Relaxed structures: SnSiO4

A uniaxial stress strained SnSiO4 along [010]. Positive strain is tensile. Indices refer to the conventional cell of the ordered crystal (P2). The atoms and the rest of the lattice relaxed, so that the only stress is the imposed one.

SnSiO4 (P2), -0.75% uniaxial strain along [010], relaxed in PBEsol (VASP):
{"group": "P2", "cell": {"a": 5.755, "b": 4.948, "c": 9.334, "beta": 91.75}, "sites": [["O", "2e", 0.0676, 0.7388, 0.8653], ["O", "2e", 0.172, 0.3113, 0.3671], ["O", "2e", 0.2125, 0.8498, 0.5986], ["O", "2e", 0.2266, 0.352, 0.0367], ["O", "2e", 0.3323, 0.3937, 0.7258], ["O", "2e", 0.4779, 0.8491, 0.1825], ["Si", "1a", 0, 0.5434, 0], ["Si", "2e", 0.2794, 0.7146, 0.7513], ["Sn", "1b", 0, 0.0963, 0.5], ["Sn", "2e", 0.3766, 0.2209, 0.2128]]}

SnSiO4 (P2), +0.75% uniaxial strain along [010], relaxed in PBEsol (VASP):
{"group": "P2", "cell": {"a": 5.748, "b": 5.022, "c": 9.307, "beta": 91.81}, "sites": [["O", "2e", 0.0677, 0.7347, 0.8651], ["O", "2e", 0.1699, 0.3036, 0.3663], ["O", "2e", 0.2153, 0.8515, 0.5993], ["O", "2e", 0.227, 0.3532, 0.0366], ["O", "2e", 0.3373, 0.4008, 0.725], ["O", "2e", 0.4792, 0.8546, 0.1797], ["Si", "1a", 0, 0.542, 0], ["Si", "2e", 0.2818, 0.7157, 0.7521], ["Sn", "1b", 0, 0.0909, 0.5], ["Sn", "2e", 0.3773, 0.2196, 0.2123]]}

SnSiO4 (P2), +1.5% uniaxial strain along [010], relaxed in PBEsol (VASP):
{"group": "P2", "cell": {"a": 5.745, "b": 5.06, "c": 9.295, "beta": 91.79}, "sites": [["O", "2e", 0.0677, 0.7325, 0.865], ["O", "2e", 0.1684, 0.2997, 0.3657], ["O", "2e", 0.2168, 0.8521, 0.5995], ["O", "2e", 0.2273, 0.3538, 0.0363], ["O", "2e", 0.3402, 0.4044, 0.7246], ["O", "2e", 0.48, 0.8575, 0.1785], ["Si", "1a", 0, 0.5412, 0], ["Si", "2e", 0.2831, 0.7163, 0.7524], ["Sn", "1b", 0, 0.0878, 0.5], ["Sn", "2e", 0.3777, 0.2193, 0.2119]]}

SnSiO4 (P2), +1.5% uniaxial strain along [010], other dimensions held, relaxed in PBEsol (VASP):
{"group": "P2", "cell": {"a": 5.752, "b": 5.06, "c": 9.319, "beta": 91.77}, "sites": [["O", "2e", 0.0688, 0.7327, 0.8655], ["O", "2e", 0.1688, 0.2986, 0.3664], ["O", "2e", 0.2158, 0.8514, 0.6003], ["O", "2e", 0.2266, 0.354, 0.0372], ["O", "2e", 0.3408, 0.4047, 0.7254], ["O", "2e", 0.4798, 0.8582, 0.179], ["Si", "1a", 0, 0.5414, 0], ["Si", "2e", 0.2833, 0.7166, 0.7529], ["Sn", "1b", 0, 0.0864, 0.5], ["Sn", "2e", 0.3769, 0.2198, 0.2122]]}
